Relaxed structures: PtAuBi2

One point defect at a time was put into PtAuBi2: Au vacancy; Bi vacancy. The perfect cell has 28 atoms. Its lattice was held, and the atoms relaxed.

A neutral Au vacancy in PtAuBi2 (R-3m), 28-atom cell, relaxed in r2SCAN (VASP):
{"group": "R-3", "cell": {"a": 10.703, "c": 20.765}, "sites": [["Au", "18f", 0.0518, 0.2433, 0.1666], ["Bi", "6c", 0, 0, 0.2562], ["Bi", "18f", 0.0478, 0.2444, 0.4072], ["Bi", "18f", 0.051, 0.2389, 0.9247], ["Pt", "3a", 0, 0, 0], ["Pt", "18f", 0.0461, 0.2361, 0.6658]]}

A neutral Au vacancy in PtAuBi2 (R-3m), 28-atom cell, relaxed in PBEsol (VASP):
{"group": "R-3", "cell": {"a": 10.609, "c": 20.571}, "sites": [["Au", "18f", 0.052, 0.8088, 0.6666], ["Bi", "6c", 0, 0, 0.2446], ["Bi", "18f", 0.0477, 0.8038, 0.9081], ["Bi", "18f", 0.0513, 0.8122, 0.4238], ["Pt", "3b", 0, 0, 0.5], ["Pt", "18f", 0.0459, 0.8099, 0.1657]]}

A neutral Bi vacancy in PtAuBi2 (R-3m), 28-atom cell, relaxed in r2SCAN (VASP):
{"group": "R3", "cell": {"a": 10.703, "c": 20.765}, "sites": [["Au", "3a", 0, 0, 0.499], ["Au", "9b", 0.0443, 0.2462, 0.1687], ["Au", "9b", 0.1644, 0.1299, 0.7989], ["Bi", "3a", 0, 0, 0.258], ["Bi", "9b", 0.0031, 0.2337, 0.9381], ["Bi", "9b", 0.061, 0.2419, 0.4053], ["Bi", "9b", 0.1392, 0.7089, 0.7477], ["Bi", "9b", 0.1431, 0.716, 0.2605], ["Pt", "3a", 0, 0, 0.0049], ["Pt", "9b", 0.0354, 0.179, 0.6823], ["Pt", "9b", 0.1496, 0.7305, 0.9969]]}

A neutral Bi vacancy in PtAuBi2 (R-3m), 28-atom cell, relaxed in PBEsol (VASP):
{"group": "R3", "cell": {"a": 10.609, "c": 20.571}, "sites": [["Au", "3a", 0, 0, 0.503], ["Au", "9b", 0.042, 0.8741, 0.1948], ["Au", "9b", 0.131, 0.4187, 0.4989], ["Bi", "3a", 0, 0, 0.7445], ["Bi", "9b", 0.0019, 0.2304, 0.064], ["Bi", "9b", 0.0467, 0.8045, 0.9192], ["Bi", "9b", 0.0469, 0.8101, 0.4078], ["Bi", "9b", 0.1517, 0.4244, 0.2627], ["Pt", "3a", 0, 0, 0.9941], ["Pt", "9b", 0.0649, 0.8151, 0.6721], ["Pt", "9b", 0.1711, 0.0343, 0.3142]]}
